Monoclinic Ba3Zn2Pb4 from first principles

Ba3Zn2Pb4 was built from Ba3Zn2Sn4 (C2/m) by replacing Sn by Pb.

How was it computed?
The geometry is from PBEsol (420 eV cutoff) under symmetry constraints. Values from the hybrid HSE06, the machine-learned potential PET-OMAD-S and r2SCAN follow a separate relaxation.

Computing times, on virtual CPUs of a shared AMD EPYC server
Method | k-points | One run
PBEsol | 8×8×4 | 1.7 min on 1 CPU
r2SCAN | 8×8×4 | 98 s on 1 CPU
HSE06 | 8×8×4 | 2 min on 12 CPUs
PET-OMAD-S | n/a | under 1 s on 1 CPU
One run is the wall time to compute the 9-atom cell from scratch, at fixed geometry with those k-points, plus any analysis of its bands, orbitals and charges, which differs between methods.

HSE06 tends to make a metal's bands too wide and its moments too large, so a GGA is often nearer to measurement. The density of states is a broadened average over interpolated bands, and can be 20% or more from the value at the Fermi level itself.

What does the calculation predict?
Formation energy (eV/atom): PBEsol gives −0.436, HSE06 gives −0.520, PET-OMAD-S gives −0.408, r2SCAN gives −0.577
Volume per atom (Å³): PBEsol gives 33.24, HSE06 gives 34.88, PET-OMAD-S gives 33.62, r2SCAN gives 34.72
Bulk modulus (GPa): PET-OMAD-S gives 28
Density of states within 0.4 eV of E_F (states/eV per atom): PBEsol gives 0.36, HSE06 gives 0.22, r2SCAN gives 0.29

It has no band gap in PBEsol, and the states at the Fermi level are mainly Pb p and Ba d. It has none in HSE06 either.

What is known of its stability?
At 0 K, PET-OMAD-S finds no imaginary vibration in a supercell of 36 atoms.

Where are the atoms?
Monoclinic, C2/m (No. 12), with a = 12.913 Å, b = 4.835 Å, c = 9.692 Å, β = 98.6°
Zn 4i (0.6394, 0, 0.313)
Pb 4i (0.0620, 0, 0.377), 4i (0.6969, 0, 0.053)
Ba 2a (0, 0, 0), 4i (0.3442, 0, 0.327)